Computed properties of C4H9NSe3 (P212121)

C4H9NSe3 was built from C4H9NO3 (P212121) by replacing O by Se.

Method
HSE06+D3: hybrid DFT (VASP), gave the structure
r2SCAN+D3(BJ): meta-GGA DFT (our DFT code), relaxed for itself

Computing times, on virtual CPUs of a shared AMD EPYC server
Method | k-points | One run
HSE06+D3 (VASP) | 3×2×2 | not given
r2SCAN+D3(BJ) (our DFT code) | 4×3×2 | 3.4 min on 4 CPUs
TASK (VASP) | 4×3×2 | not given
r2SCAN+D4 (our DFT code) | 4×3×2 | 2.9 min on 4 CPUs
DD-PBE0 (our DFT code) | 2×2×1 | 2.2 min on 4 CPUs
One run is the wall time to compute the 68-atom cell from scratch, at fixed geometry with those k-points, plus any analysis of its bands, orbitals and charges, which differs between methods. One run of DD-PBE0 (our DFT code) leaves out the run for its permittivity. Semilocal runs correct the energies, forces and stresses of HSE06+D3 (VASP) for a coarse k-mesh, and a single run's time leaves them out.

An atom moved by 1.2 Å as the cell relaxed, so its bonds may not be those that it was built with. The last HSE06+D3 run on this cell left a force of 0.07 eV/Å, so it isn't at rest in the electronic state that this run found. The formation energy's elemental references include diamond-cubic C. HSE06+D3 (VASP): In tests on layered crystals, this functional mostly had a layer's own lattice within 1%, but put the layers 2 to 3% too far apart. The HSE06+D3 k-mesh is coarse, which can put its gap about 0.05 eV off.

Structure
Orthorhombic, P212121 (No. 19), with a = 6.391 Å, b = 8.343 Å, c = 17.350 Å
H 4a (0.091, 0.696, 0.3145), 4a (0.860, 0.282, 0.1004), 4a (0.263, 0.137, 0.8179), 4a (0.483, 0.227, 0.1222), 4a (0.195, 0.459, 0.3900), 4a (0.331, 0.533, 0.0406), 4a (0.465, 0.296, 0.4574), 4a (0.028, 0.178, 0.6408), 4a (0.161, 0.065, 0.5700)
C 4a (0.540, 0.092, 0.2247), 4a (0.608, 0.152, 0.1458), 4a (0.658, 0.013, 0.0911), 4a (0.010, 0.115, 0.5860)
N 4a (0.797, 0.255, 0.1532)
Se 4a (0.258, 0.525, 0.2103), 4a (0.260, 0.086, 0.2433), 4a (0.211, 0.396, 0.0126)

Properties
Property | HSE06+D3 | r2SCAN+D3(BJ)
Band gap (eV) | 1.84 | 1.23
Formation energy (eV/atom) | n/a | −0.032
Volume per atom (Å³) | 13.60 | 13.42
Harmonic-mean electron mass (m_e) | 1.548 | 1.657

In HSE06+D3 the gap is direct; the valence edge is mainly Se p; the conduction edge is mainly C p and Se p. The hybrid DD-PBE0 in our DFT code disagrees on the band gap, giving 2.79 eV. The machine-learned potential MACE-MPA-0+D3(BJ) has no result, as it relaxes the crystal to another structure.